Computed properties of CsAgGe2Cl6 (P4/mmm)

This crystal was built from CsRbPb2I6 (P4/mmm; itself made from CsPbI3 by substitution) by replacing I by Cl, then replacing Pb by Ge, then replacing Rb by Ag.

Method
The geometry is from PBEsol (Quantum ESPRESSO, 50 Ry cutoff) under symmetry constraints. Values from the machine-learned potential MACE-MPA-0 follow a separate relaxation.

Computing times, on virtual CPUs of a shared server
Method | k-points | One run
PBEsol (Quantum ESPRESSO) | 5×5×2 | 1.7 min on 4 CPUs
r2SCAN (GPAW) | 5×5×2 | not given
MACE-MPA-0 | n/a | under 1 s on 1 CPU
One run is the wall time to compute the 10-atom cell from scratch, at fixed geometry with those k-points, plus any analysis of its bands, orbitals and charges, which differs between methods.

A machine-learned potential finds that this structure, once disturbed, distorts and gains at least 141 meV per atom.

Structure
The crystal is tetragonal (P4/mmm). Its primitive cell in fractional coordinates:
a, b, c = 5.122, 5.122, 10.278 Å; α, β, γ = 90°, 90°, 90°
Ag 0.5 0.5 0
Cl 0 0.5 0.7775
Cl 0.5 0 0.7775
Cl 0 0 0
Cl 0 0.5 0.2225
Cl 0.5 0 0.2225
Cl 0 0 0.5
Cs 0.5 0.5 0.5
Ge 0 0 0.7601
Ge 0 0 0.2399

Ge has 6 Cl at 2.47 to 2.67 Å.

Properties
Property | Method and value
Formation energy (eV/atom) | PBEsol gives −0.889, MACE-MPA-0 gives −0.980
Volume per atom (Å³) | PBEsol gives 26.96, MACE-MPA-0 gives 28.42

It has no band gap in PBEsol.

Stability
At 0 K, MACE-MPA-0 finds it unstable, with imaginary vibration at the zone centre (down to 115i cm⁻¹).